Relaxed structures: Sr2CoWO6

One point defect at a time was put into Sr2CoWO6: Co vacancy; W-on-Co antisite. The perfect cell has 40 atoms. Its lattice was held, and the atoms relaxed.

Sr2CoWO6 (P21/c), spin-polarized, relaxed in PBEsol:
{"group": "P2_1/c", "cell": {"a": 5.565, "b": 5.537, "c": 9.606, "beta": 125.39}, "sites": [["Co", "2a", 0, 0, 0], ["O", "4e", 0.2102, 0.0038, 0.2568], ["O", "4e", 0.263, 0.725, 0.024], ["O", "4e", 0.3004, 0.2374, 0.024], ["Sr", "4e", 0.2514, 0.0131, 0.7493], ["W", "2d", 0.5, 0, 0.5]]}

A neutral Co vacancy in Sr2CoWO6 (P21/c), 40-atom cell, spin-polarized, relaxed in PBEsol:
{"group": "P-1", "cell": {"a": 7.85, "b": 7.85, "c": 9.591, "alpha": 114.02, "beta": 114.04, "gamma": 90.28}, "sites": [["Co", "1f", 0.5, 0, 0.5], ["Co", "2i", 0.2519, 0.2508, 0.9991], ["O", "2i", 0.0002, 0.7256, 0.9904], ["O", "2i", 0.0063, 0.2194, 0.4694], ["O", "2i", 0.106, 0.1549, 0.7443], ["O", "2i", 0.1659, 0.6142, 0.7824], ["O", "2i", 0.2234, 0.9869, 0.9868], ["O", "2i", 0.2513, 0.5025, 0.4741], ["O", "2i", 0.2613, 0.9884, 0.5218], ["O", "2i", 0.2882, 0.5261, 0.0421], ["O", "2i", 0.3554, 0.9018, 0.2625], ["O", "2i", 0.4033, 0.3556, 0.2553], ["O", "2i", 0.486, 0.2084, 0.96], ["O", "2i", 0.4911, 0.2595, 0.5206], ["Sr", "2i", 0.1254, 0.6234, 0.2562], ["Sr", "2i", 0.1257, 0.1428, 0.2524], ["Sr", "2i", 0.3475, 0.8498, 0.7381], ["Sr", "2i", 0.3581, 0.3686, 0.7378], ["W", "1b", 0, 0, 0.5], ["W", "1h", 0.5, 0.5, 0.5], ["W", "2i", 0.2582, 0.7565, 0.0149]]}

A neutral W-on-Co antisite in Sr2CoWO6 (P21/c), 40-atom cell, spin-polarized, relaxed in PBEsol:
{"group": "P-1", "cell": {"a": 7.85, "b": 7.85, "c": 9.591, "alpha": 114.02, "beta": 114.04, "gamma": 90.28}, "sites": [["Co", "1f", 0.5, 0, 0.5], ["Co", "2i", 0.2496, 0.2505, 0.0002], ["O", "2i", 0.0018, 0.2383, 0.4758], ["O", "2i", 0.0061, 0.2825, 0.0289], ["O", "2i", 0.0985, 0.1465, 0.7424], ["O", "2i", 0.1474, 0.5996, 0.7458], ["O", "2i", 0.2185, 0.976, 0.968], ["O", "2i", 0.2389, 0.5028, 0.4781], ["O", "2i", 0.2554, 0.9995, 0.5247], ["O", "2i", 0.2761, 0.5172, 0.0187], ["O", "2i", 0.3482, 0.8942, 0.2397], ["O", "2i", 0.3972, 0.3483, 0.2577], ["O", "2i", 0.4994, 0.2255, 0.9853], ["O", "2i", 0.4999, 0.7275, 0.4698], ["Sr", "2i", 0.132, 0.1234, 0.2429], ["Sr", "2i", 0.1359, 0.6343, 0.2449], ["Sr", "2i", 0.3791, 0.3648, 0.7578], ["Sr", "2i", 0.3809, 0.8826, 0.7576], ["W", "1b", 0, 0, 0.5], ["W", "1g", 0, 0.5, 0.5], ["W", "1h", 0.5, 0.5, 0.5], ["W", "2i", 0.2502, 0.7506, 0.0002]]}
